Cubic TiAgGa2 from first principles

This crystal was modelled from TiAgAl2 (I4/mmm; itself made from TiAl3 by substitution) by replacing Al by Ga.

The geometry is from PBE (VASP, 500 eV cutoff) under symmetry constraints. Single-point runs followed with SCAN (GPAW). Values from the machine-learned potential PET-OMat-S follow a separate relaxation.

Computing times, on virtual CPUs of a shared server
Method | k-points | One run
PBE (VASP) | 12×12×12 | not given
SCAN (GPAW) | 12×12×12 | 3.9 min on 4 CPUs
PET-OMat-S | n/a | 1.1 s on 1 CPU
One run is the wall time to compute the 4-atom cell from scratch, at fixed geometry with those k-points, plus any analysis of its bands, orbitals and charges, which differs between methods.

The plasma energy is the unscreened one, from the bands' slopes on the Fermi surface, which was sampled on a fine grid of its own, and not on the k-mesh. It is not the plasmon's energy, which is shifted by transitions between bands. Among metals that have been measured, Drude fits to optical data mostly come within 10% of such values for simple and noble metals. They are up to about 40% lower for transition metals and their compounds, and lower still for strongly correlated ones. Bulk TiAgGa2 was computed with parallel spins. At its relaxed geometry under PBE, the lower of two antiparallel starts ends within 15 meV per magnetic atom, so the true order is left open.

Formation energy (eV/atom): PBE gives −0.073, PET-OMat-S gives −0.081
Spin moment per atom (μB): PBE gives 0.23, SCAN gives 0.34
Volume per atom (Å³): PBE gives 16.77, PET-OMat-S gives 16.77
Drude plasma energy (mean over directions), in eV: PBE gives 4.49

It has no band gap in PBE, and the states at the Fermi level are mainly Ti d. All-electron LDA (VWN) in the program FLEUR disagrees on the spin moment per atom, giving 0.01 μB.

At 0 K, PBE finds no imaginary vibration at the zone centre.

The crystal is cubic (Fm-3m). Its primitive cell in POSCAR format:
TiAgGa2
1.0
-4.5608 0 0
0 4.5608 0
2.2804 -2.2804 -3.225
Ga Ti Ag
2 1 1
Direct
0.75 0.25 0.5
0.25 0.75 0.5
0 0 0
0.5 0.5 0